Computed properties of PbCdSn2TeSe3 (Fmmm)

PbCdSn2TeSe3 was derived from PbCdSn2Se4 (Pmmm; itself made from PbSnTe2 by substitution) by replacing 25% of the Se by Te in an ordered pattern, then rearranging the Cd and Sn atoms into a pattern of space group Fmmm.

Method
VASP relaxed the cell in r2SCAN, with PBE PAW potentials (Se, Cd, Sn_d, Te, Pb_d), a 450 eV cutoff, Gaussian smearing of 0.1 eV. A copy was also relaxed with PBEsol (VASP).

Computing times, on virtual CPUs of a shared Intel Xeon server
Method | k-points | One run
r2SCAN (VASP) | 4×4×4 | not given
r2SCAN (GPAW) | 4×4×4 | 23 min on 8 CPUs
PBEsol (VASP) | 4×4×4 | not given
HSE06 (VASP) | 4×4×4 | not given
One run is the wall time to compute the 16-atom cell from scratch, at fixed geometry with those k-points, plus any analysis of its bands, orbitals and charges, which differs between methods. HSE06 (VASP) takes its exact exchange from every second k-point along each axis.

A machine-learned potential finds that this structure, once disturbed, distorts and gains at least 8 meV per atom. In a related crystal, the density of states within 0.4 eV of E_F still moved on a denser k-mesh. The density of states is a broadened average over interpolated bands, and can be 20% or more from the value at the Fermi level itself.

Properties
Method | Formation energy (eV/atom) | Volume per atom (Å³) | Density of states within 0.4 eV of E_F (states/eV per atom)
r2SCAN | −0.469 | 28.04 | 0.09
PBEsol | −0.412 | 27.05 | 0.15

It has no band gap in r2SCAN. It has none in HSE06 either.

Stability
At 0 K, the machine-learned potential MACE-MPA-0 finds it unstable, with imaginary vibration at the zone centre (down to 36i cm⁻¹). In r2SCAN another ordering, of space group C2, lies 5 meV/atom lower.

Structure
The crystal is orthorhombic (Fmmm). Its primitive cell in POSCAR format:
PbCdSn2TeSe3
1.0
-4.2839 6.1289 0
-4.2839 -6.1289 0
4.2839 0 8.545
Te Se Sn Cd Pb
2 6 4 2 2
Direct
0.25 0.75 0
0.75 0.25 0
0.8738 0.8701 0.2439
0.3701 0.3738 0.2439
0.4807 0.9807 0.5
0.0193 0.5193 0.5
0.1299 0.1262 0.7561
0.6262 0.6299 0.7561
0 0 0
0.5 0.5 0
0.6312 0.1312 0.2625
0.8688 0.3688 0.7375
0.1307 0.6307 0.2615
0.3693 0.8693 0.7385
0.25 0.25 0.5
0.75 0.75 0.5